Crystal record: CuFeMnO4 (Imma)

This crystal was modelled from LiFeMnO4 (Imma) by replacing Li by Cu.

Structure relaxed by PBE in the program VASP. Relaxed separately: the machine-learned potential PET-OMat-S.

Computing times, on virtual CPUs of a shared server
Method | k-points | One run
PBE (VASP) | 7×7×7 | 4 min on 16 CPUs
PET-OMat-S | n/a | under 1 s on 1 CPU
One run is the wall time to compute the 14-atom cell from scratch, at fixed geometry with those k-points, plus any analysis of its bands, orbitals and charges, which differs between methods.

The density of states is a broadened average over interpolated bands, and can be 20% or more from the value at the Fermi level itself. PBE often misses the gap of magnetic compounds like this one. The formation energy's elemental references include antiferromagnetic fcc Mn. Bulk CuFeMnO4 was computed with parallel spins. At its relaxed geometry under PBE, one antiparallel start ends about 15 meV per magnetic atom higher, and no other order was tried.

Property | PBE | PET-OMat-S
Formation energy (eV/atom) | −1.253 | n/a
Spin moment per atom (μB) | 0.85 | n/a
Volume per atom (Å³) | 10.28 | 10.91
Density of states within 0.4 eV of E_F (states/eV per atom) | 0.62 | n/a

It has no band gap in PBE, and the states at the Fermi level are mainly Fe d.

At 0 K, PET-OMat-S finds it unstable, with imaginary vibration at the zone centre (down to 46i cm⁻¹).

The crystal is orthorhombic (Imma). Its primitive cell in POSCAR format:
CuFeMnO4
1.0
-2.9001 2.8448 4.3628
2.9001 -2.8448 4.3628
2.9001 2.8448 -4.3628
Cu O Mn Fe
2 8 2 2
Direct
0.1387 0.3887 0.75
0.8613 0.6113 0.25
0.2757 0.8009 0.0251
0.2747 0.2494 0.0253
0.724 0.2494 0.4747
0.2757 0.2506 0.4749
0.7243 0.7494 0.5251
0.7253 0.7506 0.9747
0.276 0.7506 0.5253
0.7243 0.1991 0.9749
0.5 0 0
0.5 0.5 0.5
0 0 0
0.5 0 0.5